Relaxed structures: Sr2NbO4

In Sr2NbO4, every Sr atom was replaced by Ca or Pb. Each began in the structure of Sr2NbO4, and the atoms and the lattice relaxed within its symmetry.

Sr2NbO4 (I4/mmm), relaxed in PBEsol (our DFT code):
{"group": "I4/mmm", "cell": {"a": 4.004, "c": 12.523}, "sites": [["Nb", "2a", 0, 0, 0], ["O", "4c", 0, 0.5, 0], ["O", "4e", 0, 0, 0.1636], ["Sr", "4e", 0, 0, 0.3549]]}

Sr2NbO4 (I4/mmm), relaxed in rev-vdW-DF2 (VASP):
{"group": "I4/mmm", "cell": {"a": 4.051, "c": 12.667}, "sites": [["Nb", "2a", 0, 0, 0], ["O", "4c", 0, 0.5, 0], ["O", "4e", 0, 0, 0.1643], ["Sr", "4e", 0, 0, 0.3549]]}

Sr2NbO4 (I4/mmm), relaxed in SCAN+rVV10 (VASP):
{"group": "I4/mmm", "cell": {"a": 4.006, "c": 12.63}, "sites": [["Nb", "2a", 0, 0, 0], ["O", "4c", 0, 0.5, 0], ["O", "4e", 0, 0, 0.1628], ["Sr", "4e", 0, 0, 0.3544]]}

Sr2NbO4 (I4/mmm), relaxed in HSE06 (our DFT code):
{"group": "I4/mmm", "cell": {"a": 3.988, "c": 12.706}, "sites": [["Nb", "2a", 0, 0, 0], ["O", "4c", 0, 0.5, 0], ["O", "4e", 0, 0, 0.1627], ["Sr", "4e", 0, 0, 0.3527]]}

Ca2NbO4 (I4/mmm), unstable to distortion according to a learned potential, relaxed in PBEsol (our DFT code):
{"group": "I4/mmm", "cell": {"a": 3.964, "c": 11.845}, "sites": [["Ca", "4e", 0, 0, 0.3548], ["Nb", "2a", 0, 0, 0], ["O", "4c", 0, 0.5, 0], ["O", "4e", 0, 0, 0.1712]]}

Ca2NbO4 (I4/mmm), unstable to distortion according to a learned potential, relaxed in SCAN+rVV10 (VASP):
{"group": "I4/mmm", "cell": {"a": 3.959, "c": 11.95}, "sites": [["Ca", "4e", 0, 0, 0.3541], ["Nb", "2a", 0, 0, 0], ["O", "4c", 0, 0.5, 0], ["O", "4e", 0, 0, 0.1703]]}

Ca2NbO4 (I4/mmm), unstable to distortion according to a learned potential, relaxed in HSE06 (our DFT code):
{"group": "I4/mmm", "cell": {"a": 3.954, "c": 11.988}, "sites": [["Ca", "4e", 0, 0, 0.3527], ["Nb", "2a", 0, 0, 0], ["O", "4c", 0, 0.5, 0], ["O", "4e", 0, 0, 0.17]]}

Pb2NbO4 (I4/mmm), unstable to distortion according to a learned potential, relaxed in PBEsol (our DFT code):
{"group": "I4/mmm", "cell": {"a": 3.988, "c": 13.091}, "sites": [["Nb", "2a", 0, 0, 0], ["O", "4c", 0, 0.5, 0], ["O", "4e", 0, 0, 0.1542], ["Pb", "4e", 0, 0, 0.3414]]}

Pb2NbO4 (I4/mmm), unstable to distortion according to a learned potential, relaxed in rev-vdW-DF2 (VASP):
{"group": "I4/mmm", "cell": {"a": 4.032, "c": 13.119}, "sites": [["Nb", "2a", 0, 0, 0], ["O", "4c", 0, 0.5, 0], ["O", "4e", 0, 0, 0.1565], ["Pb", "4e", 0, 0, 0.3423]]}

Pb2NbO4 (I4/mmm), unstable to distortion according to a learned potential, relaxed in SCAN+rVV10 (VASP):
{"group": "I4/mmm", "cell": {"a": 3.99, "c": 13.143}, "sites": [["Nb", "2a", 0, 0, 0], ["O", "4c", 0, 0.5, 0], ["O", "4e", 0, 0, 0.1535], ["Pb", "4e", 0, 0, 0.3405]]}

Pb2NbO4 (I4/mmm), unstable to distortion according to a learned potential, relaxed in HSE06 (our DFT code):
{"group": "I4/mmm", "cell": {"a": 3.999, "c": 13.17}, "sites": [["Nb", "2a", 0, 0, 0], ["O", "4c", 0, 0.5, 0], ["O", "4e", 0, 0, 0.1515], ["Pb", "4e", 0, 0, 0.3415]]}

Ca2NbO4 (I4/mmm), held on the lattice of Sr2NbO4, relaxed in r2SCAN (our DFT code):
{"group": "I4/mmm", "cell": {"a": 4.021, "c": 12.637}, "sites": [["Ca", "4e", 0, 0, 0.3503], ["Nb", "2a", 0, 0, 0], ["O", "4c", 0, 0.5, 0], ["O", "4e", 0, 0, 0.167]]}

Ca2NbO4 (I4/mmm), held on the lattice of Sr2NbO4, relaxed in PBEsol (our DFT code):
{"group": "I4/mmm", "cell": {"a": 4.004, "c": 12.522}, "sites": [["Ca", "4e", 0, 0, 0.3503], ["Nb", "2a", 0, 0, 0], ["O", "4c", 0, 0.5, 0], ["O", "4e", 0, 0, 0.1675]]}

Ca2NbO4 (I4/mmm), held on the lattice of Sr2NbO4, relaxed in SCAN+rVV10 (VASP):
{"group": "I4/mmm", "cell": {"a": 4.006, "c": 12.627}, "sites": [["Ca", "4e", 0, 0, 0.3507], ["Nb", "2a", 0, 0, 0], ["O", "4c", 0, 0.5, 0], ["O", "4e", 0, 0, 0.1669]]}

Ca2NbO4 (I4/mmm), held on the lattice of Sr2NbO4, relaxed in HSE06 (our DFT code):
{"group": "I4/mmm", "cell": {"a": 3.989, "c": 12.701}, "sites": [["Ca", "4e", 0, 0, 0.3487], ["Nb", "2a", 0, 0, 0], ["O", "4c", 0, 0.5, 0], ["O", "4e", 0, 0, 0.1665]]}
